Relaxed structures from a DFT study of interstitial Ni in MoS2 (R3m)

They can include metastable forms and reference structures, such as a clean host or a free molecule. Learned potentials proposed many of the starting structures, and made any amorphous part.

A periodic cell (Mo16NiS32, charge +2), relaxed in r2SCAN+rVV10:
49
Lattice="6.3508 -3.6667 -6.1949 0 7.3333 -6.1949 6.3508 3.6667 6.1949" pbc="T T T"
S 6.348 3.66 -7.758
S 4.762 6.406 -7.759
S 6.35 -1.824 -7.75
S 4.762 0.924 -7.746
S 7.933 0.923 -7.746
S 11.114 6.409 -7.709
Mo 7.925 -0.911 -6.193
Mo 3.174 1.832 -6.191
Mo 6.349 1.833 -6.191
Mo 9.514 1.839 -6.189
Mo 4.762 4.576 -6.204
Mo 7.935 4.579 -6.209
Mo 3.174 7.313 -6.203
Mo 6.349 7.313 -6.203
S 1.58 6.409 -4.651
S 4.762 6.406 -4.654
S 7.944 6.409 -4.651
S 11.112 6.419 -4.662
S 6.338 -1.828 -4.645
S 4.762 0.921 -4.642
S 7.931 0.926 -4.64
S 3.172 3.677 -4.645
S 6.352 3.677 -4.645
S 9.517 3.685 -4.644
S 7.934 -0.923 -1.565
S 9.524 1.843 -1.556
S 7.942 4.588 -1.552
S 3.17 7.323 -1.56
S 6.354 7.323 -1.56
S 9.527 7.327 -1.562
S 3.171 1.831 -1.544
S 6.353 1.831 -1.544
S 4.762 4.584 -1.539
Mo 0.015 0.007 -0.008
Mo 9.509 0.007 -0.009
Mo 4.761 2.744 0.001
Mo 7.949 2.754 0.002
Mo 11.112 2.75 -0.004
Mo 6.361 5.505 0.006
Mo 4.762 8.229 -0.007
Mo 7.939 8.245 -0.014
S 9.537 1.838 1.549
S 3.127 1.81 1.553
S 6.398 1.809 1.555
S 4.763 4.638 1.562
S 7.943 4.592 1.555
S 6.357 7.351 1.551
Ni 4.77 2.74 2.583
S 7.941 2.744 4.631

A periodic cell (Mo16NiS32, charge +2, atomic moments summing to 1.9 μB), relaxed in r2SCAN+rVV10:
49
Lattice="6.3508 -3.6667 -6.1949 0 7.3333 -6.1949 6.3508 3.6667 6.1949" pbc="T T T"
Ni 7.949 4.578 -9.164
S 6.324 3.649 -7.78
Mo 4.759 -0.915 -6.178
Mo 3.179 1.832 -6.182
Mo 6.364 1.817 -6.211
Mo 1.59 4.571 -6.181
Mo 4.76 4.599 -6.213
Mo 7.941 4.584 -6.206
S 6.357 3.67 -4.668
S 9.524 3.67 -4.668
S 4.764 6.415 -4.651
S 7.94 6.414 -4.667
S 11.116 6.416 -4.65
S 6.393 -1.859 -4.639
S 4.775 0.925 -4.635
S 7.94 0.915 -4.648
S 3.192 3.671 -4.638
S 1.59 6.454 -4.648
S 4.756 -0.91 -1.584
S 7.94 -0.876 -1.583
S 3.19 1.841 -1.558
S 12.69 1.841 -1.558
S 1.589 4.57 -1.579
S 3.206 7.316 -1.584
S 9.511 7.327 -1.55
S 7.939 10.065 -1.561
S 6.345 1.855 -1.547
S 9.533 1.855 -1.548
S 4.777 4.569 -1.546
S 7.939 4.585 -1.541
S 11.102 4.57 -1.547
S 6.369 7.327 -1.55
Mo 3.181 -0.006 -0.029
Mo 6.335 0 -0.019
Mo 9.547 0 -0.019
Mo 1.589 2.75 -0.025
Mo 7.941 2.748 0.013
Mo 4.771 2.752 0.018
Mo 3.167 5.482 -0.016
Mo 6.351 5.498 0.014
Mo 4.772 8.265 -0.018
S 3.134 1.806 1.556
S 6.354 1.82 1.558
S 9.527 1.821 1.558
S 4.755 4.591 1.56
S 7.94 4.582 1.571
S 6.338 7.337 1.557
S 4.772 2.756 4.611
Mo 6.349 3.662 6.166

A periodic cell (Mo16NiS32), relaxed in r2SCAN+rVV10:
49
Lattice="6.3508 -3.6667 -6.1949 0 7.3333 -6.1949 6.3508 3.6667 6.1949" pbc="T T T"
S 6.349 3.668 -7.763
S 11.114 6.412 -7.721
Mo 7.928 -0.904 -6.203
Mo 6.347 1.835 -6.206
Mo 9.51 1.834 -6.204
Mo 4.762 4.582 -6.206
Mo 7.939 4.583 -6.207
Mo 3.179 7.321 -6.205
Mo 6.345 7.321 -6.205
S 4.762 0.918 -4.65
S 3.175 3.667 -4.653
S 6.349 3.667 -4.652
S 11.112 6.413 -4.652
S 6.344 -1.823 -4.641
S 7.928 0.923 -4.644
S 9.514 3.662 -4.644
S 1.593 6.408 -4.644
S 4.762 6.409 -4.646
S 7.932 6.408 -4.646
S 4.761 -0.918 -1.567
S 7.938 -0.914 -1.562
S 9.521 1.833 -1.561
S 1.582 4.585 -1.566
S 7.942 4.585 -1.567
S 11.113 4.582 -1.567
S 3.177 7.328 -1.561
S 6.347 7.328 -1.562
S 9.525 7.335 -1.568
S 3.188 1.843 -1.541
S 6.335 1.842 -1.542
S 4.762 4.566 -1.543
Mo 0.014 0.009 0.005
Mo 9.511 0.009 0.004
Mo 4.762 2.749 0.02
Mo 11.112 2.749 -0.01
Mo 7.946 2.763 -0.009
Mo 6.365 5.5 -0.01
Mo 9.528 5.501 -0.012
Mo 4.762 8.229 0.004
Mo 7.936 8.25 -0.012
S 7.947 4.589 1.55
S 3.109 1.8 1.595
S 6.415 1.798 1.596
S 9.529 1.843 1.553
S 4.763 4.653 1.594
S 6.361 7.329 1.551
Ni 4.769 2.74 2.575
S 7.936 2.754 4.634
S 6.354 5.499 4.635

A periodic cell (Mo16NiS32, charge +1, atomic moments summing to 0.9 μB), relaxed in r2SCAN+rVV10:
49
Lattice="6.3508 -3.6667 -6.1949 0 7.3333 -6.1949 6.3508 3.6667 6.1949" pbc="T T T"
S 6.349 3.664 -7.759
S 11.114 6.412 -7.707
Mo 7.926 -0.909 -6.199
Mo 6.349 1.834 -6.198
Mo 9.512 1.838 -6.197
Mo 4.762 4.58 -6.204
Mo 7.937 4.581 -6.206
Mo 3.176 7.316 -6.205
Mo 6.348 7.316 -6.206
S 4.762 6.408 -4.65
S 11.113 6.417 -4.654
S 6.342 -1.825 -4.641
S 4.762 0.919 -4.645
S 7.931 0.922 -4.642
S 3.174 3.67 -4.647
S 6.35 3.67 -4.647
S 9.515 3.673 -4.641
S 1.588 6.408 -4.645
S 7.937 6.408 -4.645
S 4.762 -0.924 -1.567
S 7.938 -0.919 -1.563
S 9.524 1.837 -1.559
S 1.582 4.588 -1.56
S 7.942 4.587 -1.56
S 11.113 4.587 -1.558
S 3.174 7.328 -1.559
S 6.35 7.328 -1.56
S 9.526 7.331 -1.564
S 3.175 1.834 -1.548
S 6.349 1.834 -1.548
S 4.762 4.581 -1.545
Mo 0.016 0.009 0.001
Mo 9.508 0.009 0
Mo 4.762 2.747 0.001
Mo 7.949 2.758 -0.005
Mo 11.113 2.75 -0.005
Mo 6.363 5.505 -0.002
Mo 9.526 5.5 -0.003
Mo 4.762 8.229 0.001
Mo 7.938 8.248 -0.011
S 3.124 1.805 1.563
S 6.4 1.805 1.563
S 9.532 1.841 1.554
S 4.762 4.639 1.568
S 7.944 4.588 1.553
S 6.359 7.339 1.554
Ni 4.766 2.743 2.59
S 7.937 2.748 4.632
S 6.351 5.504 4.637

A periodic cell (Mo32NiS64), relaxed in r2SCAN+rVV10:
97
Lattice="-12.7017 0 0 -6.3508 -11 0 -6.3508 -3.6667 12.3898" pbc="T T T"
Mo -19.039 -10.993 0.028
Mo -15.875 -11.002 0.013
Mo -12.703 -11.002 0.012
Mo -9.539 -10.993 0.027
Mo -14.289 -8.251 0.011
Mo -7.938 -8.252 0.014
Mo -17.464 -8.249 0.013
Mo -11.114 -8.249 0.012
Mo -15.879 -5.502 0.013
Mo -12.7 -5.502 0.013
Mo -9.526 -5.501 0.008
Mo -6.351 -5.501 0.008
Mo -14.289 -2.767 0.028
Mo -11.115 -2.75 0.014
Mo -7.938 -2.751 0.008
Mo -4.762 -2.75 0.014
S -15.876 -9.167 1.566
S -12.703 -9.167 1.566
S -9.529 -9.159 1.574
S -6.348 -9.158 1.575
S -14.29 -6.419 1.566
S -11.112 -6.417 1.566
S -7.939 -6.416 1.563
S -4.765 -6.416 1.566
S -12.695 -3.674 1.575
S -9.525 -3.669 1.563
S -6.353 -3.669 1.563
S -3.182 -3.674 1.575
S -11.105 -0.92 1.575
S -7.938 -0.92 1.566
S -4.772 -0.92 1.574
S -1.588 -0.918 1.57
S -19.054 -11 4.637
S -15.877 -10.999 4.635
S -12.702 -10.999 4.635
S -9.525 -11 4.637
S -7.939 -8.252 4.636
S -17.464 -8.249 4.635
S -14.289 -8.249 4.64
S -11.114 -8.249 4.635
S -15.877 -5.5 4.635
S -12.701 -5.5 4.635
S -14.289 -2.748 4.637
S -11.117 -2.748 4.637
S -4.76 -2.748 4.636
S -9.515 -5.493 4.655
S -6.362 -5.493 4.655
S -7.939 -2.762 4.655
Mo -19.054 -12.832 6.193
Mo -15.889 -12.83 6.19
Mo -12.689 -12.83 6.19
Mo -17.465 -10.083 6.189
Mo -14.289 -10.084 6.192
Mo -11.114 -10.083 6.189
Mo -7.938 -10.085 6.193
Mo -19.056 -7.345 6.19
Mo -15.878 -7.332 6.192
Mo -12.7 -7.332 6.192
Mo -9.522 -7.344 6.19
Mo -17.456 -4.574 6.19
Mo -14.289 -4.583 6.188
Mo -11.122 -4.573 6.19
Mo -7.938 -4.583 6.213
Mo -3.174 -1.832 6.193
S -19.053 -10.999 7.747
S -15.882 -10.994 7.746
S -12.697 -10.994 7.745
S -9.526 -11 7.746
S -17.463 -8.256 7.745
S -11.116 -8.256 7.746
S -14.289 -8.249 7.746
S -15.87 -5.498 7.745
S -12.709 -5.498 7.745
S -14.289 -2.749 7.746
S -4.757 -2.746 7.75
S -7.939 -8.256 7.75
S -9.587 -5.534 7.792
S -6.29 -5.534 7.792
S -11.12 -2.746 7.75
S -7.938 -2.68 7.791
Ni -7.935 -4.586 8.783
S -22.227 -12.834 10.846
S -19.053 -12.834 10.846
S -20.64 -10.085 10.847
S -17.466 -10.085 10.845
S -14.289 -10.087 10.844
S -11.113 -10.085 10.845
S -15.88 -7.333 10.845
S -12.699 -7.333 10.844
S -14.289 -4.583 10.845
S -15.881 -12.836 10.853
S -12.698 -12.836 10.853
S -19.056 -7.336 10.853
S -9.523 -7.336 10.853
S -17.465 -4.58 10.853
S -11.114 -4.58 10.853
S -7.938 -4.585 10.884

A periodic cell (Mo32NiS64, charge +1, atomic moments summing to 0.9 μB), relaxed in r2SCAN+rVV10:
97
Lattice="-12.7017 0 0 -6.3508 -11 0 -6.3508 -3.6667 12.3898" pbc="T T T"
Mo -19.034 -10.992 0.012
Mo -9.545 -10.992 0.012
Mo -14.29 -8.252 -0.001
Mo -7.939 -8.25 0.003
Mo -11.115 -8.249 0
Mo -4.764 -8.25 0
Mo -12.701 -5.504 0.001
Mo -9.526 -5.502 0
Mo -6.351 -5.502 -0.001
Mo -3.177 -5.503 0.001
Mo -14.29 -2.773 0.014
Mo -11.112 -2.753 0.004
Mo -4.765 -2.753 0.003
Mo -9.524 -0.002 -0.001
Mo -6.354 -0.002 -0.001
S -15.876 -9.169 1.554
S -12.703 -9.169 1.554
S -9.529 -9.16 1.563
S -6.348 -9.161 1.562
S -14.289 -6.42 1.555
S -11.113 -6.419 1.556
S -7.938 -6.417 1.556
S -4.764 -6.419 1.556
S -12.694 -3.676 1.563
S -9.523 -3.67 1.556
S -6.353 -3.67 1.555
S -3.182 -3.675 1.563
S -11.104 -0.921 1.562
S -7.938 -0.919 1.554
S -4.772 -0.921 1.562
S -1.588 -0.918 1.553
S -19.053 -11.002 4.637
S -15.876 -10.997 4.636
S -12.702 -10.997 4.636
S -9.525 -11.002 4.638
S -17.46 -8.252 4.635
S -14.289 -8.251 4.637
S -11.117 -8.252 4.636
S -7.938 -8.254 4.635
S -15.874 -5.503 4.636
S -12.704 -5.503 4.637
S -9.526 -5.5 4.649
S -6.351 -5.5 4.648
S -14.289 -2.75 4.638
S -11.116 -2.749 4.636
S -7.939 -2.75 4.65
S -4.76 -2.749 4.636
Mo -15.89 -12.827 6.191
Mo -12.691 -12.827 6.191
Mo -17.465 -10.084 6.189
Mo -14.29 -10.082 6.192
Mo -11.115 -10.084 6.19
Mo -7.939 -10.085 6.192
Mo -19.052 -7.347 6.189
Mo -15.876 -7.335 6.192
Mo -12.704 -7.335 6.193
Mo -9.527 -7.347 6.19
Mo -17.454 -4.579 6.19
Mo -14.29 -4.585 6.19
Mo -11.126 -4.578 6.191
Mo -7.939 -4.584 6.194
Mo -12.704 -1.833 6.194
Mo -3.175 -1.834 6.194
S -19.053 -11.001 7.745
S -15.881 -10.992 7.745
S -12.697 -10.992 7.745
S -9.525 -11.001 7.744
S -17.459 -8.259 7.744
S -14.289 -8.251 7.747
S -11.118 -8.259 7.744
S -7.938 -8.257 7.745
S -15.867 -5.502 7.744
S -12.711 -5.502 7.744
S -14.289 -2.751 7.745
S -11.119 -2.748 7.747
S -4.759 -2.749 7.747
S -9.576 -5.53 7.764
S -6.3 -5.53 7.763
S -7.938 -2.693 7.765
Ni -7.935 -4.587 8.793
S -22.227 -12.834 10.837
S -19.053 -12.834 10.837
S -15.879 -12.831 10.843
S -12.7 -12.832 10.843
S -20.64 -10.085 10.838
S -17.464 -10.084 10.838
S -14.289 -10.085 10.838
S -11.113 -10.085 10.838
S -19.051 -7.339 10.844
S -15.877 -7.335 10.837
S -12.701 -7.335 10.837
S -9.527 -7.338 10.844
S -17.461 -4.585 10.842
S -14.289 -4.585 10.837
S -11.117 -4.585 10.843
S -7.938 -4.585 10.892
Mo -14.29 -6.418 12.388

A periodic cell (Mo16NiS32, charge +2, net moment 2 μB), relaxed in HSE06:
49
Lattice="6.3508 -3.6667 -6.1949 0 7.3333 -6.1949 6.3508 3.6667 6.1949" pbc="T T T"
Ni 7.947 4.579 -9.188
S 6.325 3.65 -7.747
Mo 4.758 -0.914 -6.177
Mo 3.179 1.833 -6.183
Mo 6.36 1.815 -6.21
Mo 1.59 4.572 -6.179
Mo 4.754 4.596 -6.211
Mo 7.94 4.583 -6.197
S 6.388 -1.855 -4.668
S 4.772 0.924 -4.653
S 7.94 0.913 -4.67
S 3.19 3.668 -4.654
S 6.353 3.668 -4.681
S 9.528 3.668 -4.681
S 4.762 6.417 -4.671
S 7.94 6.417 -4.681
S 11.119 6.418 -4.671
S 1.59 6.451 -4.674
S 4.757 -0.912 -1.563
S 7.94 -0.883 -1.553
S 1.589 4.572 -1.56
S 3.205 7.317 -1.551
S 3.192 1.842 -1.544
S 12.688 1.842 -1.544
S 6.346 1.855 -1.529
S 9.533 1.855 -1.529
S 4.779 4.568 -1.529
S 7.94 4.584 -1.523
S 11.101 4.569 -1.529
S 6.371 7.326 -1.531
S 9.508 7.326 -1.531
S 7.94 10.063 -1.544
Mo 3.183 -0.005 -0.032
Mo 6.334 0.001 -0.017
Mo 9.547 0.001 -0.016
Mo 7.941 2.746 0.013
Mo 1.589 2.754 -0.029
Mo 4.772 2.752 0.018
Mo 3.17 5.482 -0.015
Mo 6.35 5.5 0.013
Mo 4.777 8.263 -0.015
S 3.14 1.811 1.526
S 6.355 1.821 1.54
S 9.526 1.822 1.54
S 4.757 4.591 1.542
S 6.341 7.335 1.541
S 7.94 4.582 1.551
S 4.772 2.755 4.633
Mo 6.348 3.662 6.163

A periodic cell (Mo16NiS32, charge +1, net moment 1 μB), relaxed in HSE06:
49
Lattice="6.3508 -3.6667 -6.1949 0 7.3333 -6.1949 6.3508 3.6667 6.1949" pbc="T T T"
Mo 6.375 3.681 -12.358
S 7.929 0.923 -7.75
S 4.761 6.406 -7.752
S 6.344 -1.839 -7.73
S 4.762 0.914 -7.738
S 3.17 3.67 -7.739
S 6.353 3.67 -7.739
S 9.529 3.675 -7.73
S 7.947 6.416 -7.73
S 11.113 6.418 -7.617
Mo 7.923 -0.907 -6.213
Mo 6.349 1.833 -6.206
Mo 9.509 1.84 -6.211
Mo 4.762 4.58 -6.206
Mo 7.939 4.582 -6.196
Mo 11.113 4.555 -6.164
Mo 3.177 7.312 -6.214
Mo 6.348 7.312 -6.214
Mo 9.501 7.347 -6.164
S 4.762 0.922 -4.668
S 7.932 0.919 -4.672
S 3.179 3.664 -4.667
S 6.345 3.664 -4.667
S 4.762 6.409 -4.672
S 7.92 6.407 -4.65
S 6.351 -1.811 -4.649
S 9.508 3.656 -4.649
S 1.605 6.406 -4.65
S 11.113 6.417 -4.639
S 3.165 1.828 -1.551
S 6.358 1.828 -1.551
S 4.761 4.594 -1.55
S 7.945 4.589 -1.556
S 9.53 1.827 -1.535
S 6.345 7.341 -1.535
S 7.927 10.083 -1.535
Mo 4.762 2.748 -0.036
Mo 11.113 2.748 -0.001
Mo 7.953 2.76 -0.019
Mo 6.367 5.507 -0.017
Mo 9.527 5.5 -0.011
Mo 7.936 8.249 -0.001
S 3.127 1.805 1.505
S 6.397 1.805 1.505
S 9.524 1.856 1.545
S 4.762 4.635 1.507
S 7.943 4.586 1.522
S 6.367 7.322 1.546
Ni 4.764 2.745 2.649

A periodic cell (Mo16NiS32, charge +2, net moment 2 μB), relaxed in DD-RSH-CAM:
49
Lattice="6.3508 -3.6667 -6.1949 0 7.3333 -6.1949 6.3508 3.6667 6.1949" pbc="T T T"
Ni 7.944 4.58 -9.224
S 6.318 3.647 -7.719
Mo 3.18 1.833 -6.183
Mo 6.359 1.813 -6.2
Mo 4.752 4.596 -6.201
Mo 7.941 4.583 -6.177
S 6.373 -1.846 -4.692
S 4.768 0.92 -4.653
S 7.94 0.902 -4.667
S 3.183 3.667 -4.653
S 6.346 3.663 -4.666
S 9.535 3.663 -4.666
S 1.59 6.437 -4.696
S 4.753 6.423 -4.669
S 7.94 6.423 -4.666
S 11.128 6.424 -4.668
S 4.763 -0.916 -1.562
S 3.196 1.845 -1.556
S 12.683 1.845 -1.556
S 1.589 4.58 -1.559
S 7.94 10.06 -1.556
S 7.94 -0.878 -1.527
S 6.351 1.851 -1.531
S 9.529 1.85 -1.531
S 4.778 4.575 -1.53
S 7.94 4.584 -1.523
S 11.102 4.574 -1.53
S 3.211 7.313 -1.523
S 6.366 7.326 -1.532
S 9.514 7.326 -1.532
Mo 3.185 -0.006 -0.045
Mo 6.334 0.003 -0.007
Mo 9.548 0.003 -0.007
Mo 7.941 2.745 0.012
Mo 1.59 2.756 -0.043
Mo 4.779 2.756 0.007
Mo 11.103 2.755 0.007
Mo 3.172 5.479 -0.005
Mo 6.351 5.5 0.012
Mo 7.941 8.231 0.007
Mo 4.779 8.263 -0.005
S 3.156 1.82 1.502
S 6.354 1.827 1.541
S 9.527 1.827 1.541
S 4.762 4.587 1.542
S 7.941 4.583 1.55
S 6.347 7.334 1.542
S 4.766 2.751 4.634
Mo 6.346 3.66 6.15

A periodic cell (Mo16NiS32, charge +1, net moment 1 μB), relaxed in DD-RSH-CAM:
49
Lattice="6.3508 -3.6667 -6.1949 0 7.3333 -6.1949 6.3508 3.6667 6.1949" pbc="T T T"
Mo 6.378 3.683 -12.337
S 7.927 0.924 -7.758
S 4.761 6.404 -7.76
S 6.356 3.671 -7.739
S 9.533 3.682 -7.726
S 7.956 6.417 -7.726
S 11.112 6.42 -7.567
Mo 4.763 -0.919 -6.193
Mo 7.92 -0.907 -6.222
Mo 6.349 1.833 -6.21
Mo 9.507 1.843 -6.22
Mo 4.763 4.581 -6.21
Mo 7.94 4.583 -6.192
Mo 3.177 7.309 -6.222
Mo 6.348 7.309 -6.222
Mo 11.113 4.551 -6.144
Mo 9.498 7.35 -6.143
S 4.762 0.925 -4.671
S 7.933 0.918 -4.681
S 3.182 3.662 -4.67
S 6.342 3.662 -4.67
S 4.762 6.411 -4.679
S 6.354 -1.801 -4.643
S 9.501 3.648 -4.643
S 1.615 6.405 -4.644
S 7.909 6.405 -4.644
S 11.113 6.417 -4.615
S 3.162 1.826 -1.562
S 6.361 1.826 -1.562
S 4.761 4.597 -1.561
S 7.947 4.59 -1.563
S 9.534 1.82 -1.532
S 12.691 1.82 -1.532
S 11.113 4.578 -1.545
S 6.34 7.349 -1.531
S 9.518 7.338 -1.544
S 7.918 10.083 -1.531
Mo 4.762 2.747 -0.053
Mo 7.956 2.76 -0.027
Mo 6.369 5.509 -0.026
Mo 9.527 5.499 -0.016
Mo 7.936 8.249 0.002
S 3.12 1.8 1.486
S 6.405 1.8 1.487
S 4.762 4.642 1.487
S 7.942 4.585 1.514
S 9.521 1.865 1.552
S 6.374 7.314 1.551
Ni 4.764 2.742 2.673

A periodic cell (Mo16NiS32), relaxed in DD-RSH-CAM:
49
Lattice="6.3508 -3.6667 -6.1949 0 7.3333 -6.1949 6.3508 3.6667 6.1949" pbc="T T T"
S 4.762 0.915 -7.742
S 7.933 0.918 -7.741
S 3.174 3.669 -7.743
S 6.349 3.669 -7.743
S 11.114 6.415 -7.703
Mo 7.928 -0.905 -6.202
Mo 6.347 1.834 -6.207
Mo 9.51 1.835 -6.204
Mo 4.762 4.582 -6.207
Mo 7.939 4.583 -6.207
Mo 3.179 7.318 -6.204
Mo 6.346 7.318 -6.204
S 6.345 -1.826 -4.661
S 4.762 0.918 -4.672
S 7.927 0.923 -4.665
S 3.175 3.667 -4.673
S 6.349 3.667 -4.673
S 9.515 3.665 -4.664
S 1.592 6.408 -4.664
S 4.762 6.408 -4.665
S 7.933 6.409 -4.664
S 11.113 6.414 -4.668
S 1.587 -0.911 -1.543
S 4.761 -0.916 -1.547
S 7.936 -0.912 -1.543
S 0.004 1.833 -1.541
S 3.191 1.845 -1.517
S 6.332 1.845 -1.518
S 9.52 1.834 -1.541
S 4.761 4.563 -1.519
S 7.94 4.584 -1.546
S 3.176 7.328 -1.542
S 6.347 7.328 -1.542
Mo 0.012 0.005 0.003
Mo 9.513 0.005 0.002
Mo 4.762 2.748 0.035
Mo 11.114 2.747 -0.011
Mo 7.947 2.76 -0.008
Mo 6.365 5.501 -0.009
Mo 9.528 5.501 -0.013
Mo 4.762 8.233 0.001
Mo 7.936 8.25 -0.012
S 9.53 1.84 1.532
S 7.948 4.589 1.529
S 6.36 7.331 1.53
S 3.107 1.797 1.571
S 6.416 1.797 1.572
S 4.762 4.656 1.568
Ni 4.766 2.742 2.571

A periodic cell (Mo16NiS32), relaxed in HSE06:
49
Lattice="6.3508 -3.6667 -6.1949 0 7.3333 -6.1949 6.3508 3.6667 6.1949" pbc="T T T"
S 6.352 -1.838 -7.734
S 7.933 0.918 -7.746
S 6.351 3.67 -7.747
S 9.53 3.666 -7.734
S 11.113 6.415 -7.71
Mo 7.927 -0.904 -6.203
Mo 6.346 1.835 -6.21
Mo 9.508 1.834 -6.205
Mo 4.763 4.58 -6.209
Mo 7.938 4.582 -6.206
Mo 3.18 7.318 -6.205
Mo 6.345 7.318 -6.205
S 6.346 -1.822 -4.66
S 4.762 0.92 -4.673
S 7.926 0.923 -4.665
S 3.177 3.666 -4.674
S 6.348 3.666 -4.674
S 9.514 3.661 -4.663
S 1.595 6.408 -4.663
S 4.762 6.407 -4.667
S 7.93 6.409 -4.663
S 11.113 6.414 -4.662
S 4.761 -0.917 -1.551
S 7.941 4.585 -1.552
S 11.113 4.581 -1.551
S 9.523 7.336 -1.552
S 1.581 -0.911 -1.539
S 7.942 -0.912 -1.54
S 3.19 1.844 -1.517
S 6.333 1.844 -1.518
S 9.522 1.829 -1.539
S 4.761 4.564 -1.516
S 6.344 7.333 -1.539
Mo 0.01 0.005 0.006
Mo 9.515 0.005 0.006
Mo 4.763 2.747 0.031
Mo 11.113 2.749 -0.009
Mo 7.948 2.762 -0.009
Mo 6.367 5.5 -0.01
Mo 9.53 5.502 -0.015
Mo 4.763 8.235 0.005
Mo 7.938 8.249 -0.011
S 9.529 1.844 1.535
S 7.949 4.589 1.529
S 6.362 7.327 1.531
S 3.11 1.799 1.57
S 6.414 1.799 1.57
S 4.762 4.652 1.567
Ni 4.762 2.745 2.579

A periodic cell (Mo16NiS32, charge +2, net moment 2 μB), relaxed in DD-RSH-CAM:
49
Lattice="6.3508 -3.6667 -6.1949 0 7.3333 -6.1949 6.3508 3.6667 6.1949" pbc="T T T"
S 4.762 6.397 -7.751
S 6.351 -1.814 -7.725
S 4.761 0.919 -7.717
S 7.924 0.91 -7.726
S 3.189 3.662 -7.725
S 6.335 3.662 -7.726
S 9.492 3.65 -7.722
Mo 4.763 -0.918 -6.183
Mo 7.926 -0.908 -6.188
Mo 3.173 1.836 -6.183
Mo 6.354 1.836 -6.182
Mo 1.602 4.599 -6.2
Mo 4.764 4.569 -6.188
Mo 7.925 4.599 -6.202
Mo 11.113 4.584 -6.177
S 6.349 -1.836 -4.653
S 7.943 0.922 -4.654
S 3.17 3.669 -4.653
S 6.356 3.67 -4.653
S 9.52 3.665 -4.666
S 1.6 6.425 -4.667
S 4.763 6.442 -4.692
S 7.925 6.425 -4.668
S 11.113 6.426 -4.666
S 4.763 0.919 -4.645
Ni 4.764 8.256 -3.029
S 7.937 -0.913 -1.561
S 3.155 1.847 -1.556
S 6.37 1.848 -1.556
S 4.763 4.585 -1.562
S 11.114 -0.875 -1.523
S 9.525 1.852 -1.532
S 7.951 4.578 -1.532
S 6.384 7.317 -1.524
Mo 0.02 0.006 -0.005
Mo 3.17 -0.003 -0.043
Mo 6.359 -0.003 -0.045
Mo 9.507 0.006 -0.005
Mo 4.764 2.76 -0.045
Mo 7.954 2.76 0.007
Mo 3.182 5.482 -0.007
Mo 6.345 5.482 -0.006
S 3.196 1.823 1.502
S 6.332 1.825 1.499
S 9.528 1.83 1.542
S 4.763 4.571 1.526
S 7.934 4.59 1.542
S 6.356 7.331 1.528
S 7.94 2.754 4.636
